Relaxed structures: LiBeAs

One point defect at a time was put into LiBeAs: Be vacancy; As vacancy; H interstitial. The perfect cell has 48 atoms. Its lattice was held, and the atoms relaxed.

A neutral Be vacancy in LiBeAs (P4/nmm), 48-atom cell, relaxed in PBE (GPAW):
{"group": "I-42m", "cell": {"a": 10.616, "c": 12.433}, "sites": [["As", "8i", 0.1226, 0.1226, 0.114], ["As", "8i", 0.1277, 0.1277, 0.6108], ["As", "16j", 0.1243, 0.3747, 0.8879], ["Be", "2a", 0, 0, 0], ["Be", "4c", 0, 0.5, 0], ["Be", "8f", 0, 0.2483, 0], ["Be", "8g", 0, 0.2472, 0.5], ["Be", "8i", 0.249, 0.249, 0.0007], ["Li", "8i", 0.1165, 0.1165, 0.3367], ["Li", "8i", 0.1286, 0.1286, 0.8228], ["Li", "16j", 0.1282, 0.3716, 0.6747]]}

A neutral H interstitial in LiBeAs (P4/nmm), 48-atom cell, spin-polarized, relaxed in PBE (GPAW):
{"group": "I-42m", "cell": {"a": 10.616, "c": 12.433}, "sites": [["As", "8i", 0.1261, 0.1261, 0.3647], ["As", "8i", 0.129, 0.129, 0.8531], ["As", "16j", 0.1218, 0.3736, 0.1356], ["Be", "4d", 0, 0.5, 0.25], ["Be", "4e", 0, 0, 0.2551], ["Be", "8i", 0.246, 0.246, 0.244], ["Be", "16j", 0.0004, 0.2523, 0.2532], ["H", "2a", 0, 0, 0], ["Li", "8i", 0.1088, 0.1088, 0.0677], ["Li", "8i", 0.1269, 0.1269, 0.5782], ["Li", "16j", 0.1244, 0.3728, 0.9237]]}
